Relaxed structures: NbW2MoSe8

One point defect at a time was put into NbW2MoSe8: Se vacancy (next to 1 Mo and 2 W); W vacancy (site 2 of 2); Nb interstitial. The perfect cell has 24 atoms. Its lattice was held, and the atoms relaxed.

NbW2MoSe8 (Pmm2), relaxed in r2SCAN+rVV10 (VASP):
{"group": "Pmm2", "cell": {"a": 3.348, "b": 13.015, "c": 5.799}, "sites": [["Mo", "1b", 0, 0.5, 0.6678], ["Nb", "1c", 0.5, 0, 0.8232], ["Se", "2g", 0, 0.1315, 0.6635], ["Se", "2g", 0, 0.3735, 0.333], ["Se", "2h", 0.5, 0.1258, 0.17], ["Se", "2h", 0.5, 0.3733, 0.8337], ["W", "1a", 0, 0, 0.3431], ["W", "1d", 0.5, 0.5, 0.1655]]}

A neutral Se vacancy (next to 1 Mo and 2 W) in NbW2MoSe8 (Pmm2), 24-atom cell, relaxed in r2SCAN+rVV10 (VASP):
23
Lattice="-3.3483 0 -5.7987 3.3483 0 -5.7987 0 -13.0153 0" pbc="T T T"
Se 0 -4.839 -9.66
W 0 -0.004 -9.666
Se 0 -11.346 -7.759
Mo 0 -6.514 -7.782
Se 0 -1.666 -7.755
Se -1.69 -8.149 -6.755
Se 1.69 -8.149 -6.755
Nb -1.737 -0.002 -6.82
Nb 1.737 -0.002 -6.82
Se -1.64 -4.872 -6.747
Se 1.64 -4.872 -6.747
Se -1.657 -11.375 -4.811
Se 1.657 -11.375 -4.811
W -1.731 -6.498 -4.815
W 1.731 -6.498 -4.815
Se -1.656 -1.641 -4.814
Se 1.656 -1.641 -4.814
Se 0 -8.132 -3.862
Se 0 -4.873 -3.901
W 0 -0.004 -3.777
Se 0 -11.259 -1.951
Mo 0 -6.499 -1.919
Se 0 -1.757 -1.949

A neutral Se vacancy (next to 1 Mo and 2 W) in NbW2MoSe8 (Pmm2), 24-atom cell, relaxed in rev-vdW-DF2 (VASP):
23
Lattice="-3.3419 0 -5.7882 3.3419 0 -5.7882 0 -12.9265 0" pbc="T T T"
Se 0 -4.762 -9.639
W 0 -0.01 -9.605
Mo 0 -6.467 -7.775
Se 0 -11.204 -7.743
Se 0 -1.726 -7.737
Nb -1.677 -0.006 -6.808
Nb 1.677 -0.006 -6.808
Se -1.686 -8.119 -6.744
Se 1.686 -8.119 -6.744
Se -1.636 -4.814 -6.734
Se 1.636 -4.814 -6.734
Se -1.67 -11.271 -4.807
Se 1.67 -11.271 -4.807
W -1.735 -6.454 -4.799
W 1.735 -6.454 -4.799
Se -1.669 -1.663 -4.811
Se 1.669 -1.663 -4.811
Se 0 -8.107 -3.852
Se 0 -4.812 -3.893
W 0 -0.009 -3.808
Se 0 -11.195 -1.952
Mo 0 -6.452 -1.916
Se 0 -1.737 -1.947

A neutral W vacancy (site 2 of 2) in NbW2MoSe8 (Pmm2), 24-atom cell, relaxed in r2SCAN+rVV10 (VASP):
{"group": "Amm2", "cell": {"a": 13.015, "b": 6.697, "c": 11.597}, "sites": [["Mo", "4e", 0.5, 0.243, 0.4165], ["Nb", "2a", 0, 0, 0.3387], ["Nb", "2a", 0, 0, 0.8395], ["Se", "4c", 0.1258, 0, 0.666], ["Se", "4c", 0.126, 0, 0.166], ["Se", "4c", 0.3741, 0, 0.334], ["Se", "4c", 0.3757, 0, 0.832], ["Se", "8f", 0.1315, 0.25, 0.9194], ["Se", "8f", 0.3747, 0.2477, 0.5817], ["W", "2b", 0.5, 0, 0.6612], ["W", "4d", 0, 0.2498, 0.0799]]}

A neutral W vacancy (site 2 of 2) in NbW2MoSe8 (Pmm2), 24-atom cell, relaxed in rev-vdW-DF2 (VASP):
{"group": "Amm2", "cell": {"a": 12.927, "b": 6.684, "c": 11.576}, "sites": [["Mo", "4e", 0.5, 0.2475, 0.4154], ["Nb", "2a", 0, 0, 0.3376], ["Nb", "2a", 0, 0, 0.8384], ["Se", "4c", 0.1287, 0, 0.6661], ["Se", "4c", 0.1287, 0, 0.1659], ["Se", "4c", 0.3718, 0, 0.8325], ["Se", "4c", 0.3733, 0, 0.3315], ["Se", "8f", 0.1336, 0.25, 0.4193], ["Se", "8f", 0.3735, 0.2497, 0.0826], ["W", "2b", 0.5, 0, 0.6646], ["W", "4d", 0, 0.2499, 0.0808]]}

A neutral Nb interstitial in NbW2MoSe8 (Pmm2), 24-atom cell, relaxed in r2SCAN+rVV10 (VASP) (doubtful: the cells may differ in a second way, such as a distortion that only some of them made, so their differences needn't come from the stated change):
25
Lattice="-3.3483 0 -5.7987 3.3483 0 -5.7987 0 -13.0153 0" pbc="T T T"
W -0.804 -6.631 -10.134
Nb -0.804 -3.294 -10.126
W -0.804 -0.022 -10.116
Se 0.867 -8.265 -9.163
Se 0.889 -4.971 -9.152
Se -0.804 -11.339 -8.228
Se -0.804 -1.694 -8.165
Nb -2.506 -0.004 -7.254
Nb 0.899 -0.004 -7.254
Mo -2.453 -6.624 -7.208
Mo 0.846 -6.624 -7.208
Se -0.804 -8.3 -6.259
Se 2.545 -8.269 -6.259
Se -0.804 -4.96 -6.253
Se 2.545 -4.953 -6.279
Se -2.48 -11.38 -5.268
Se 0.873 -11.38 -5.268
Se -2.451 -1.668 -5.307
Se 0.844 -1.668 -5.307
W -0.804 -6.63 -4.355
W -0.804 -0.024 -4.296
Se 0.874 -8.265 -3.365
Se 0.852 -4.971 -3.353
Se -0.804 -11.31 -2.435
Se -0.804 -1.733 -2.421

A neutral Nb interstitial in NbW2MoSe8 (Pmm2), 24-atom cell, relaxed in rev-vdW-DF2 (VASP) (doubtful: the cells may differ in a second way, such as a distortion that only some of them made, so their differences needn't come from the stated change):
25
Lattice="-3.3419 0 -5.7882 3.3419 0 -5.7882 0 -12.9265 0" pbc="T T T"
W -0.802 -6.6 -10.116
Nb -0.802 -3.276 -10.107
W -0.802 -0.003 -10.095
Se 0.863 -8.259 -9.147
Se 0.899 -4.933 -9.128
Se -0.802 -11.213 -8.214
Se -0.802 -1.684 -8.14
Nb 0.899 -12.906 -7.243
Mo -2.445 -6.604 -7.194
Mo 0.841 -6.604 -7.194
Se -0.802 -8.301 -6.251
Se 2.54 -4.916 -6.282
Se 2.54 -8.262 -6.247
Se -0.802 -4.914 -6.245
Se -2.476 -11.254 -5.259
Se 0.872 -11.254 -5.259
Se -2.439 -1.658 -5.303
Se 0.835 -1.658 -5.303
W -0.802 -6.611 -4.354
W -0.802 -12.925 -4.279
Se 0.875 -8.259 -3.359
Se 0.839 -4.933 -3.34
Se -0.802 -11.178 -2.425
Se -0.802 -1.733 -2.413
Nb 0.839 -12.906 -1.455
